Relaxed structures: Ta2W4Mo

One point defect at a time was put into Ta2W4Mo: Mo-on-Ta antisite (next to 1 Mo, 2 Ta and 5 W); W vacancy (site 1 of 4); Ta-on-W antisite (site 1 of 4). The perfect cell has 28 atoms. Its lattice was held, and the atoms relaxed.

Ta2W4Mo (Cm), relaxed in PBEsol:
{"group": "Cm", "cell": {"a": 18.244, "b": 4.493, "c": 2.762, "beta": 95.89}, "sites": [["Mo", "2a", 0.4286, 0, 0.2926], ["Ta", "2a", 0.0004, 0, 0.0051], ["Ta", "2a", 0.2854, 0, 0.8584], ["W", "2a", 0.072, 0.5, 0.7096], ["W", "2a", 0.1428, 0, 0.429], ["W", "2a", 0.2139, 0.5, 0.1462], ["W", "2a", 0.3572, 0.5, 0.5592]]}

A neutral Mo-on-Ta antisite (next to 1 Mo, 2 Ta and 5 W) in Ta2W4Mo (Cm), 28-atom cell, relaxed in r2SCAN:
28
Lattice="-0.5623 -4.5172 5.5247 -0.5623 4.5172 5.5247 -8.892 2.2586 -2.7518" pbc="T T T"
Ta -5.264 -0.001 0.372
W -6.675 2.254 1.225
W -2.78 0 1.575
Mo -8.054 0 1.962
Mo -8.047 4.517 1.971
W -4.175 2.272 2.365
Ta -0.284 0.003 2.748
Ta -5.554 0 3.16
Mo -5.548 4.517 3.164
W -1.69 -2.26 3.567
W -1.694 2.261 3.567
W -6.943 -2.271 3.988
W -6.944 2.272 3.988
W -3.068 0 4.341
W -3.078 4.517 4.332
Mo -8.341 0 4.727
Mo -8.342 4.517 4.721
W -4.444 -2.253 5.128
W -4.446 2.253 5.128
Ta -0.566 0.002 5.509
Ta -5.843 0 5.95
W -1.973 -2.262 6.328
W -1.971 2.262 6.329
W -7.235 2.263 6.75
W -3.341 0 7.104
W -4.737 2.244 7.889
Ta -0.849 -0.003 8.273
Ta -1.125 -0.002 11.035

A neutral Mo-on-Ta antisite (next to 1 Mo, 2 Ta and 5 W) in Ta2W4Mo (Cm), 28-atom cell, relaxed in PBEsol:
28
Lattice="-0.5597 -4.4933 5.4962 -0.5597 4.4933 5.4962 -8.8422 2.2466 -2.7367" pbc="T T T"
Ta -5.239 0 0.373
W -6.638 2.243 1.215
W -2.765 0 1.567
Mo -8.01 0 1.956
Mo -8.004 4.493 1.964
W -4.152 2.259 2.354
Ta -0.28 0.003 2.735
Ta -5.526 0 3.145
Mo -5.52 4.493 3.149
W -1.678 -2.248 3.547
W -1.682 2.249 3.547
W -6.906 -2.259 3.963
W -6.907 2.259 3.963
W -3.051 0 4.319
W -3.06 4.494 4.31
Mo -8.296 0 4.707
Mo -8.295 4.493 4.7
W -4.421 -2.243 5.103
W -4.423 2.242 5.102
Ta -0.562 0.002 5.482
Ta -5.813 0 5.918
W -1.96 -2.25 6.294
W -1.958 2.25 6.294
W -7.196 2.25 6.712
W -3.324 0 7.068
W -4.711 2.233 7.851
Ta -0.843 -0.003 8.232
Ta -1.118 -0.002 10.979

A neutral W vacancy (site 1 of 4) in Ta2W4Mo (Cm), 28-atom cell, relaxed in r2SCAN:
27
Lattice="-0.5623 -4.5172 5.5247 -0.5623 4.5172 5.5247 -8.892 2.2586 -2.7518" pbc="T T T"
Ta -0.015 -0.002 0.008
Ta -5.274 0.007 0.398
W -6.692 2.27 1.23
W -2.79 0 1.57
Mo -8.066 0.002 1.933
Mo -8.05 4.512 1.958
W -4.099 2.257 2.384
Ta -0.347 0.091 2.768
Ta -5.551 0.013 3.157
Ta -5.54 4.504 3.165
W -1.681 -2.26 3.558
W -6.959 -2.264 3.994
W -6.96 2.264 3.995
W -3.055 0.013 4.335
W -3.054 4.502 4.334
Mo -8.333 0.001 4.702
Mo -8.349 4.519 4.715
W -4.432 -2.257 5.126
W -4.41 2.256 5.122
Ta -0.586 0.004 5.531
Ta -5.826 -0.007 5.922
W -1.967 -2.258 6.329
W -1.943 2.259 6.323
W -7.241 2.249 6.748
W -3.345 -0.004 7.097
W -4.729 2.261 7.886
Ta -0.91 -0.086 8.293

A neutral W vacancy (site 1 of 4) in Ta2W4Mo (Cm), 28-atom cell, relaxed in PBEsol:
27
Lattice="-0.5597 -4.4933 5.4962 -0.5597 4.4933 5.4962 -8.8422 2.2466 -2.7367" pbc="T T T"
Ta -0.013 -0.003 0.006
Ta -5.247 0.006 0.397
W -6.651 2.257 1.219
W -2.773 -0.001 1.561
Mo -8.022 0.002 1.931
Mo -8.007 4.489 1.955
W -4.078 2.245 2.372
Ta -0.34 0.085 2.754
Ta -5.523 0.012 3.142
Ta -5.513 4.481 3.148
W -1.671 -2.247 3.538
W -6.92 -2.251 3.969
W -6.922 2.251 3.97
W -3.037 0.014 4.313
W -3.037 4.478 4.312
Mo -8.289 0 4.684
Mo -8.307 4.495 4.697
W -4.406 -2.246 5.102
W -4.389 2.245 5.096
Ta -0.579 0.005 5.501
Ta -5.798 -0.006 5.892
W -1.952 -2.246 6.296
W -1.934 2.247 6.288
W -7.203 2.237 6.709
W -3.326 -0.002 7.06
W -4.705 2.249 7.846
Ta -0.902 -0.083 8.251

A neutral Ta-on-W antisite (site 1 of 4) in Ta2W4Mo (Cm), 28-atom cell, relaxed in r2SCAN:
28
Lattice="-0.5623 -4.5172 5.5247 -0.5623 4.5172 5.5247 -8.892 2.2586 -2.7518" pbc="T T T"
Ta -9.168 2.24 -0.01
Ta -5.277 -0.003 0.395
W -6.67 2.256 1.229
W -2.781 0.004 1.583
Mo -8.057 0 1.963
Mo -8.044 4.517 1.968
W -4.18 2.259 2.353
Ta -5.557 -0.002 3.158
Ta -5.56 4.519 3.157
W -1.686 -2.258 3.569
Ta -1.681 2.258 3.575
W -6.952 -2.255 3.993
W -6.954 2.255 3.994
W -3.072 -0.015 4.345
W -3.072 4.532 4.345
Mo -8.342 0 4.721
Mo -8.342 4.517 4.726
W -4.444 -2.259 5.121
W -4.445 2.26 5.123
Ta -0.567 0.003 5.506
Ta -9.73 2.278 5.514
Ta -5.836 0.002 5.92
W -1.961 -2.259 6.319
W -1.974 2.259 6.348
W -7.234 2.261 6.753
W -3.344 -0.004 7.108
W -4.733 2.258 7.884
Ta -1.131 -0.003 11.032

A neutral Ta-on-W antisite (site 1 of 4) in Ta2W4Mo (Cm), 28-atom cell, relaxed in PBEsol:
28
Lattice="-0.5597 -4.4933 5.4962 -0.5597 4.4933 5.4962 -8.8422 2.2466 -2.7367" pbc="T T T"
Ta -9.115 2.23 -0.007
Ta -5.25 -0.003 0.394
W -6.634 2.244 1.218
W -2.766 0.003 1.574
Mo -8.013 0 1.957
Mo -8.002 4.494 1.961
W -4.155 2.247 2.343
Ta -5.529 -0.002 3.143
Ta -5.532 4.495 3.142
W -1.675 -2.246 3.548
Ta -1.67 2.246 3.553
W -6.914 -2.244 3.968
W -6.917 2.244 3.969
W -3.054 -0.013 4.323
W -3.055 4.506 4.323
Mo -8.295 0 4.701
Mo -8.297 4.494 4.705
W -4.42 -2.247 5.096
W -4.421 2.248 5.098
Ta -0.562 0.002 5.481
Ta -9.675 2.264 5.489
Ta -5.807 0.002 5.89
W -1.95 -2.247 6.285
W -1.961 2.247 6.311
W -7.196 2.249 6.714
W -3.327 -0.003 7.071
W -4.707 2.247 7.845
Ta -1.124 -0.002 10.977
